Relaxed structures: LiBeAs

In LiBeAs, every Be atom was replaced by Cd or Sn. Each began in the structure of LiBeAs, and the atoms and the lattice relaxed within its symmetry.

LiBeAs (P63mc), relaxed in PBEsol (VASP):
{"group": "P6_3mc", "cell": {"a": 3.843, "c": 6.185}, "sites": [["As", "2b", "1/3", "2/3", 0.7878], ["Be", "2b", "1/3", "2/3", 0.1783], ["Li", "2a", 0, 0, 0.4992]]}

LiCdAs (P63mc), relaxed in PBEsol (VASP):
{"group": "P6_3mc", "cell": {"a": 4.364, "c": 7.295}, "sites": [["As", "2b", "1/3", "2/3", 0.8252], ["Cd", "2b", "1/3", "2/3", 0.1941], ["Li", "2a", 0, 0, 0.4461]]}

LiSnAs (P63mc), unstable to distortion according to a learned potential, relaxed in PBEsol (VASP):
{"group": "P6_3mc", "cell": {"a": 4.921, "c": 6.203}, "sites": [["As", "2b", "1/3", "2/3", 0.7741], ["Li", "2a", 0, 0, 0.4695], ["Sn", "2b", "1/3", "2/3", 0.2217]]}
